Computed properties of Sr8Te3Se3 (C2/m)

This crystal was derived from Sr4Te3 (R-3m) by replacing 50% of the Te by Se in an ordered pattern.

How was it computed?
The geometry is from r2SCAN (our DFT code, 500 eV cutoff) under symmetry constraints. Single-point runs followed with the hybrid HSE06 (our DFT code). Values from PBEsol (our DFT code) follow a separate relaxation.

Computing times, on virtual CPUs of a shared AMD EPYC server
Method | k-points | One run
r2SCAN (our DFT code) | 7×4×7 | 2.8 min on 2 CPUs
r2SCAN (VASP) | 7×4×7 | not given
PBEsol (our DFT code) | 7×4×7 | 2.4 min on 2 CPUs
HSE06 (our DFT code) | 7×4×7 | 84 s on 16 CPUs
One run is the wall time to compute the 14-atom cell from scratch, at fixed geometry with those k-points, plus any analysis of its bands, orbitals and charges, which differs between methods.

HSE06 tends to make a metal's bands too wide and its moments too large, so a GGA is often nearer to measurement. The density of states is a broadened average over interpolated bands, and can be 20% or more from the value at the Fermi level itself.

Where are the atoms?
The crystal is monoclinic (C2/m). Its primitive cell in extended XYZ format, in Å:
14
Lattice="-3.9356 -2.2722 0 3.9548 -6.8498 0.0014 -2.6256 0.0033 14.8545" pbc="T T T"
Sr -4.012 -2.14 5.575
Sr 0.099 -4.716 5.738
Sr 1.406 -6.979 9.281
Sr -2.706 -4.402 9.118
Sr -1.316 -6.81 1.855
Sr -1.293 -2.305 1.903
Sr -1.291 -2.308 13.001
Sr -1.314 -6.814 12.953
Te 0 0 0
Te 0.002 -4.548 10.989
Te -2.609 -4.571 3.867
Se 0.01 -4.561 0.001
Se -3.928 -2.285 11.141
Se 1.322 -6.834 3.715

What does the calculation predict?
Property | Method and value
Formation energy (eV/atom) | r2SCAN gives −1.826, PBEsol gives −1.571
Volume per atom (Å³) | r2SCAN gives 38.14, PBEsol gives 36.47
Density of states within 0.4 eV of E_F (states/eV per atom) | r2SCAN gives 0.24, HSE06 gives 0.18, PBEsol gives 0.30

It has no band gap in r2SCAN. It has none in HSE06 either.

What is known of its stability?
At 0 K, the machine-learned potential PET-OMAD-S finds no imaginary vibration in a supercell of 28 atoms. Its r2SCAN energy of mixing from Sr4Te3 and Sr4Se3 in the R-3m structure is +23 meV/atom.